Relaxed structures: Ba2CdIn7

In Ba2CdIn7, every In atom was replaced by Ga or Pb. Each began in the structure of Ba2CdIn7, and the atoms and the lattice relaxed within its symmetry.

Ba2CdIn7 (P-4m2), relaxed in PBEsol (GPAW):
{"group": "P-4m2", "cell": {"a": 4.866, "c": 12.05}, "sites": [["Ba", "2g", 0, 0.5, 0.2493], ["Cd", "1a", 0, 0, 0], ["In", "1b", 0.5, 0.5, 0], ["In", "1c", 0.5, 0.5, 0.5], ["In", "1d", 0, 0, 0.5], ["In", "2g", 0, 0.5, 0.6362], ["In", "2g", 0, 0.5, 0.8679]]}

Ba2CdIn7 (P-4m2), relaxed in mBEEF (VASP):
{"group": "P-4m2", "cell": {"a": 4.963, "c": 12.17}, "sites": [["Ba", "2g", 0, 0.5, 0.2497], ["Cd", "1a", 0, 0, 0], ["In", "1b", 0.5, 0.5, 0], ["In", "1c", 0.5, 0.5, 0.5], ["In", "1d", 0, 0, 0.5], ["In", "2g", 0, 0.5, 0.6352], ["In", "2g", 0, 0.5, 0.8687]]}

Ba2CdGa7 (P-4m2), relaxed in PBEsol (GPAW):
{"group": "P-4m2", "cell": {"a": 4.556, "c": 10.852}, "sites": [["Ba", "2g", 0, 0.5, 0.2559], ["Cd", "1a", 0, 0, 0], ["Ga", "1b", 0.5, 0.5, 0], ["Ga", "1c", 0.5, 0.5, 0.5], ["Ga", "1d", 0, 0, 0.5], ["Ga", "2g", 0, 0.5, 0.6273], ["Ga", "2g", 0, 0.5, 0.8652]]}

Ba2CdPb7 (P-4m2), relaxed in PBEsol (GPAW):
{"group": "P-4m2", "cell": {"a": 4.976, "c": 13.871}, "sites": [["Ba", "2g", 0, 0.5, 0.2323], ["Cd", "1a", 0, 0, 0], ["Pb", "1b", 0.5, 0.5, 0], ["Pb", "1c", 0.5, 0.5, 0.5], ["Pb", "1d", 0, 0, 0.5], ["Pb", "2g", 0, 0.5, 0.6485], ["Pb", "2g", 0, 0.5, 0.867]]}

Ba2CdPb7 (P-4m2), relaxed in mBEEF (VASP):
{"group": "P-4m2", "cell": {"a": 5.103, "c": 13.671}, "sites": [["Ba", "2g", 0, 0.5, 0.2368], ["Cd", "1a", 0, 0, 0], ["Pb", "1b", 0.5, 0.5, 0], ["Pb", "1c", 0.5, 0.5, 0.5], ["Pb", "1d", 0, 0, 0.5], ["Pb", "2g", 0, 0.5, 0.6443], ["Pb", "2g", 0, 0.5, 0.8682]]}

Ba2CdPb7 (P-4m2), held on the lattice of Ba2CdIn7, relaxed in r2SCAN (VASP):
{"group": "P-4m2", "cell": {"a": 4.951, "c": 12.187}, "sites": [["Ba", "2g", 0, 0.5, 0.2437], ["Cd", "1a", 0, 0, 0], ["Pb", "1b", 0.5, 0.5, 0], ["Pb", "1c", 0.5, 0.5, 0.5], ["Pb", "1d", 0, 0, 0.5], ["Pb", "2g", 0, 0.5, 0.6418], ["Pb", "2g", 0, 0.5, 0.8734]]}

Ba2CdPb7 (P-4m2), held on the lattice of Ba2CdIn7, relaxed in PBEsol (GPAW):
{"group": "P-4m2", "cell": {"a": 4.867, "c": 12.05}, "sites": [["Ba", "2g", 0, 0.5, 0.2439], ["Cd", "1a", 0, 0, 0], ["Pb", "1b", 0.5, 0.5, 0], ["Pb", "1c", 0.5, 0.5, 0.5], ["Pb", "1d", 0, 0, 0.5], ["Pb", "2g", 0, 0.5, 0.6422], ["Pb", "2g", 0, 0.5, 0.8727]]}

Ba2CdPb7 (P-4m2), held on the lattice of Ba2CdIn7, relaxed in mBEEF (VASP):
{"group": "P-4m2", "cell": {"a": 4.963, "c": 12.17}, "sites": [["Ba", "2g", 0, 0.5, 0.2438], ["Cd", "1a", 0, 0, 0], ["Pb", "1b", 0.5, 0.5, 0], ["Pb", "1c", 0.5, 0.5, 0.5], ["Pb", "1d", 0, 0, 0.5], ["Pb", "2g", 0, 0.5, 0.6405], ["Pb", "2g", 0, 0.5, 0.8733]]}
